Relaxed structures from a DFT study of As on In's site in In2O3 (Ia-3); S6-symmetric In site

They can include metastable forms, forms that only their symmetry keeps from distorting, and reference structures, such as a clean host or a free molecule. Many lattices were held, and may come from another functional.

A supercell with the defect (1 As, 31 In and 48 O atoms, charge +2), relaxed in r2SCAN:
80
Lattice="0 0 -10.1756 0 10.1756 0 10.1756 0 0" pbc="T T T"
In 7.646 2.176 -10.157
In 2.541 2.892 -10.126
O 8.937 8.951 -9.439
O 3.705 1.365 -9.22
O 6.54 3.745 -9.202
O 1.417 6.506 -9.207
O 9.439 1.238 -8.951
O 6.059 6.547 -8.852
O 1.224 9.439 -8.938
O 6.506 0.969 -8.759
O 0.955 3.705 -8.811
O 8.821 6.142 -8.777
O 4.033 8.777 -8.821
O 3.74 4.131 -8.736
In 5.111 2.57 -7.964
In 0.019 7.646 -8
In 2.892 0.05 -7.635
In 2.212 5.111 -7.606
In 7.295 5.115 -7.634
In 8 10.157 -7.646
In 0.05 2.541 -7.283
In 5.061 7.634 -7.295
O 1.365 0.955 -6.471
O 8.852 4.117 -6.547
O 3.742 6.075 -6.502
O 9.207 8.759 -6.506
O 6.431 9.202 -6.54
O 4.131 1.44 -6.436
O 6.075 3.674 -6.434
O 0.974 6.54 -6.431
O 8.777 1.355 -6.142
O 6.501 6.434 -6.075
O 3.629 8.852 -6.059
O 1.44 3.74 -6.045
In 0 0 -5.088
In 5.088 0 -5.088
In 2.57 2.211 -5.065
In 7.634 2.881 -5.115
In 0 5.088 -5.088
In 5.088 5.088 -5.088
In 2.542 7.295 -5.061
In 7.606 7.964 -5.111
O 6.547 1.324 -4.117
O 3.674 3.742 -4.101
O 8.736 6.436 -4.131
O 1.399 8.821 -4.033
O 0.969 1.417 -3.67
O 9.202 3.636 -3.745
O 6.434 4.101 -3.674
O 4.101 6.502 -3.742
O 6.045 8.736 -3.74
O 8.811 9.22 -3.705
O 3.745 0.974 -3.636
O 1.324 6.059 -3.629
In 5.115 2.542 -2.881
In 10.126 7.634 -2.893
In 7.964 5.065 -2.57
In 2.176 0.019 -2.53
In 2.881 5.061 -2.542
In 7.284 10.126 -2.541
In 10.157 2.53 -2.176
In 5.065 7.606 -2.212
O 6.142 1.399 -1.355
O 1.355 4.033 -1.399
O 6.436 6.045 -1.44
O 9.22 6.471 -1.365
O 3.67 9.207 -1.417
O 4.117 3.629 -1.324
O 8.951 0.737 -1.238
O 0.736 8.938 -1.225
O 8.759 3.67 -0.969
O 3.636 6.431 -0.974
O 6.471 8.811 -0.956
O 1.238 1.225 -0.736
As 0 0 0
In 5.088 0 0
In 0 5.088 0
In 5.088 5.088 0
In 7.634 7.283 -0.05
In 2.53 8 -0.019

A supercell with the defect (1 As, 63 In and 96 O atoms, charge +2), relaxed in r2SCAN:
160
Lattice="-10.1756 -10.1756 0 -10.1756 0 -10.1756 0 -10.1756 -10.1756" pbc="T T T"
O -11.408 -11.401 -19.612
O -14.276 -13.816 -19.022
O -16.609 -16.227 -18.91
In -13.057 -15.243 -17.813
In -12.348 -10.201 -17.82
In -15.271 -12.723 -17.463
In -10.126 -7.643 -17.457
O -16.608 -14.281 -16.68
O -11.142 -11.6 -16.69
O -13.907 -11.151 -16.705
O -8.816 -9.223 -16.686
O -16.227 -18.91 -16.61
O -14.281 -16.679 -16.608
O -11.582 -8.828 -16.32
O -18.91 -16.609 -16.227
O -13.84 -13.917 -16.24
In -12.723 -17.464 -15.271
In -15.265 -15.265 -15.265
In -12.729 -12.384 -15.27
In -10.167 -10.18 -15.269
In -17.813 -13.057 -15.243
In -7.615 -7.972 -15.245
O -13.816 -19.022 -14.275
O -16.68 -16.608 -14.281
O -11.601 -13.918 -14.299
O -8.758 -11.528 -14.294
O -13.826 -8.837 -14.311
O -11.151 -16.705 -13.907
O -16.24 -13.84 -13.917
O -14.299 -11.6 -13.918
O -11.526 -11.148 -13.88
O -9.203 -8.756 -13.925
O -11.144 -6.526 -13.933
O -13.917 -16.239 -13.84
O -19.022 -14.275 -13.816
O -8.837 -14.311 -13.826
O -6.419 -9.207 -13.826
In -15.243 -17.813 -13.057
In -10.176 -12.729 -13.063
In -17.464 -15.271 -12.723
In -12.384 -15.269 -12.729
In -13.063 -10.176 -12.729
In -7.974 -10.181 -12.717
In -2.895 -10.225 -12.709
In -12.38 -5.106 -12.736
In -15.27 -12.73 -12.384
In -5.106 -12.736 -12.38
In -10.171 -7.635 -12.377
In -10.201 -17.82 -12.348
O -8.828 -16.32 -11.582
O -13.918 -14.299 -11.6
O -16.69 -11.142 -11.599
O -6.426 -11.148 -11.595
O -11.521 -9.21 -11.608
O -8.823 -6.057 -11.593
O -11.148 -13.88 -11.526
O -9.21 -11.608 -11.521
O -14.294 -8.758 -11.528
O -4.032 -8.769 -11.523
O -6.039 -6.525 -11.514
O -11.128 -3.666 -11.536
O -11.401 -19.612 -11.408
O -19.611 -11.408 -11.401
O -16.705 -13.907 -11.151
O -11.599 -16.69 -11.142
O -6.525 -13.933 -11.144
O -13.88 -11.526 -11.148
O -3.666 -11.536 -11.128
O -8.743 -8.83 -11.141
O -11.595 -6.426 -11.148
In -10.18 -15.269 -10.167
In -12.729 -13.063 -10.176
In -7.634 -12.377 -10.171
In -17.82 -12.348 -10.201
In -15.269 -10.167 -10.18
In -10.176 -10.176 -10.176
In -5.082 -10.185 -10.171
In -12.717 -7.974 -10.18
In -2.531 -8.004 -10.15
In -7.623 -7.288 -10.175
In -10.171 -5.082 -10.184
In -5.088 -5.088 -10.176
In -12.709 -2.895 -10.225
In -7.643 -17.457 -10.126
O -8.756 -13.925 -9.203
O -11.608 -11.521 -9.211
O -16.686 -8.816 -9.223
O -6.471 -8.825 -9.203
O -13.826 -6.419 -9.207
O -3.647 -6.444 -9.2
O -8.752 -3.661 -9.209
O -0.74 -8.944 -8.95
O -8.95 -0.74 -8.943
O -9.223 -16.685 -8.816
O -11.528 -14.294 -8.758
O -14.312 -13.826 -8.837
O -16.319 -11.582 -8.828
O -6.057 -11.594 -8.823
O -13.925 -9.203 -8.756
O -3.662 -9.209 -8.752
O -11.141 -8.744 -8.83
O -9.203 -6.471 -8.825
O -6.433 -6.052 -8.751
O -11.524 -4.031 -8.769
O -8.83 -11.141 -8.743
In -10.181 -12.717 -7.974
In -15.245 -7.615 -7.971
In -5.082 -7.622 -7.967
In -10.15 -2.531 -8.004
In -7.972 -15.245 -7.615
In -12.377 -10.171 -7.635
In -7.288 -10.175 -7.623
In -17.457 -10.127 -7.643
In -7.968 -5.082 -7.622
In -2.888 -5.081 -7.629
In -10.175 -7.623 -7.288
In -5.108 -2.538 -7.294
O -13.932 -11.144 -6.525
O -8.825 -9.203 -6.471
O -1.329 -6.076 -6.535
O -11.514 -6.04 -6.525
O -6.434 -4.112 -6.511
O -9.207 -13.826 -6.419
O -11.148 -11.596 -6.426
O -6.052 -8.751 -6.434
O -4.111 -6.511 -6.434
O -9.201 -3.646 -6.444
O -11.593 -8.823 -6.057
O -8.751 -6.433 -6.052
O -3.672 -3.743 -6.07
O -6.535 -1.329 -6.076
O -6.525 -11.514 -6.04
In -12.736 -12.38 -5.106
In -10.185 -10.171 -5.082
In -5.088 -10.176 -5.088
In -7.622 -7.968 -5.082
In -2.538 -7.294 -5.108
In -10.176 -5.088 -5.088
In -5.087 -5.087 -5.087
In 0 -5.088 -5.088
In -7.629 -2.888 -5.081
In -5.088 0 -5.088
O -6.511 -6.434 -4.112
O -1.441 -3.742 -4.124
O -8.77 -11.523 -4.032
O -11.536 -11.128 -3.666
O -9.21 -8.752 -3.661
O -3.744 -6.07 -3.672
O -6.07 -3.672 -3.744
O -4.124 -1.441 -3.742
O -6.445 -9.2 -3.647
In -10.225 -12.709 -2.894
In -5.081 -7.629 -2.888
In -8.003 -10.151 -2.531
In -7.294 -5.108 -2.538
O -3.742 -4.124 -1.441
O -6.076 -6.536 -1.329
O -8.944 -8.95 -0.739
In -5.088 -5.088 0
As 0 0 0

A supercell with the defect (1 As, 31 In and 48 O atoms, charge +2), relaxed in HSE06:
80
Lattice="0 0 -10.1514 0 10.1514 0 10.1514 0 0" pbc="T T T"
In 7.626 2.168 -10.137
In 2.536 2.888 -10.099
O 8.919 8.932 -9.418
O 3.699 1.364 -9.197
O 6.523 3.733 -9.178
O 1.411 6.495 -9.184
O 9.418 1.232 -8.932
O 1.219 9.418 -8.92
O 0.955 3.699 -8.788
O 8.797 6.129 -8.76
O 6.045 6.529 -8.83
O 4.023 8.76 -8.797
O 6.494 0.967 -8.74
O 3.73 4.121 -8.716
In 0.015 7.626 -7.984
In 5.099 2.565 -7.946
In 2.888 0.052 -7.615
In 2.205 5.099 -7.587
In 7.276 5.102 -7.616
In 7.984 10.137 -7.626
In 0.052 2.537 -7.263
In 5.05 7.616 -7.276
O 1.364 0.955 -6.453
O 8.83 4.106 -6.529
O 3.732 6.062 -6.485
O 9.184 8.74 -6.495
O 6.418 9.178 -6.523
O 4.121 1.436 -6.421
O 6.062 3.666 -6.419
O 0.973 6.523 -6.418
O 8.76 1.354 -6.129
O 6.485 6.419 -6.062
O 1.436 3.73 -6.031
O 3.622 8.83 -6.045
In 0 0 -5.076
In 5.076 0 -5.076
In 2.564 2.205 -5.052
In 7.616 2.876 -5.101
In 0 5.076 -5.076
In 5.076 5.076 -5.076
In 7.587 7.946 -5.099
In 2.535 7.276 -5.05
O 6.529 1.321 -4.106
O 3.666 3.733 -4.089
O 8.716 6.421 -4.121
O 1.392 8.797 -4.022
O 0.967 1.411 -3.657
O 9.178 3.629 -3.733
O 6.419 4.089 -3.666
O 4.089 6.486 -3.732
O 6.031 8.716 -3.73
O 8.788 9.197 -3.699
O 3.733 0.973 -3.628
O 1.321 6.045 -3.622
In 5.102 2.535 -2.876
In 10.1 7.615 -2.888
In 7.946 5.052 -2.564
In 2.167 0.015 -2.525
In 2.876 5.05 -2.535
In 7.263 10.1 -2.536
In 10.137 2.525 -2.168
In 5.052 7.587 -2.205
O 6.129 1.392 -1.354
O 1.354 4.022 -1.392
O 6.421 6.031 -1.436
O 9.197 6.453 -1.364
O 3.657 9.184 -1.411
O 4.106 3.622 -1.321
O 8.932 0.733 -1.232
O 0.733 8.919 -1.219
O 8.74 3.657 -0.967
O 3.628 6.418 -0.973
O 6.453 8.788 -0.954
O 1.232 1.219 -0.733
In 7.615 7.263 -0.052
As 0 0 0
In 5.076 0 0
In 0 5.076 0
In 5.076 5.076 0
In 2.525 7.984 -0.015

A supercell with the defect (1 As, 31 In and 48 O atoms, charge +2), relaxed in PBEsol:
80
Lattice="0 0 -10.1698 0 10.1698 0 10.1698 0 0" pbc="T T T"
In 7.64 2.174 -10.153
In 2.542 2.895 -10.119
O 8.921 8.941 -9.424
O 3.703 1.365 -9.212
O 6.534 3.743 -9.196
O 1.416 6.499 -9.2
O 9.424 1.248 -8.941
O 1.229 9.424 -8.921
O 6.499 0.97 -8.754
O 0.958 3.703 -8.805
O 8.816 6.137 -8.774
O 6.057 6.54 -8.846
O 4.033 8.774 -8.816
O 3.739 4.129 -8.731
In 5.108 2.568 -7.961
In 0.017 7.641 -7.996
In 2.895 0.05 -7.627
In 2.209 5.108 -7.602
In 7.289 5.111 -7.63
In 7.996 10.153 -7.64
In 0.05 2.542 -7.275
In 5.059 7.63 -7.289
O 1.365 0.958 -6.467
O 8.846 4.113 -6.54
O 3.74 6.073 -6.495
O 9.2 8.754 -6.499
O 6.427 9.196 -6.534
O 4.129 1.439 -6.43
O 6.073 3.674 -6.43
O 0.974 6.534 -6.427
O 8.774 1.354 -6.137
O 6.495 6.43 -6.073
O 3.63 8.846 -6.057
O 1.439 3.739 -6.041
In 0 0 -5.085
In 5.085 0 -5.085
In 2.568 2.209 -5.061
In 7.63 2.881 -5.111
In 0 5.085 -5.085
In 5.085 5.085 -5.085
In 2.54 7.289 -5.059
In 7.602 7.961 -5.108
O 6.54 1.324 -4.113
O 3.674 3.74 -4.097
O 8.731 6.43 -4.129
O 1.396 8.816 -4.033
O 0.97 1.416 -3.671
O 9.196 3.636 -3.742
O 6.43 4.097 -3.674
O 4.097 6.496 -3.74
O 6.041 8.731 -3.739
O 8.805 9.212 -3.703
O 3.742 0.974 -3.636
O 1.324 6.057 -3.63
In 5.111 2.54 -2.881
In 10.12 7.627 -2.895
In 7.961 5.061 -2.568
In 2.174 0.017 -2.529
In 2.881 5.059 -2.54
In 7.275 10.12 -2.542
In 10.153 2.529 -2.174
In 5.061 7.602 -2.209
O 6.137 1.396 -1.354
O 1.354 4.033 -1.396
O 6.43 6.041 -1.439
O 9.212 6.467 -1.365
O 3.671 9.2 -1.416
O 4.113 3.63 -1.324
O 8.941 0.746 -1.248
O 0.746 8.922 -1.229
O 8.754 3.671 -0.97
O 3.636 6.427 -0.974
O 6.467 8.805 -0.958
O 1.248 1.229 -0.746
In 7.627 7.275 -0.05
As 0 0 0
In 5.085 0 0
In 0 5.085 0
In 5.085 5.085 0
In 2.529 7.996 -0.017
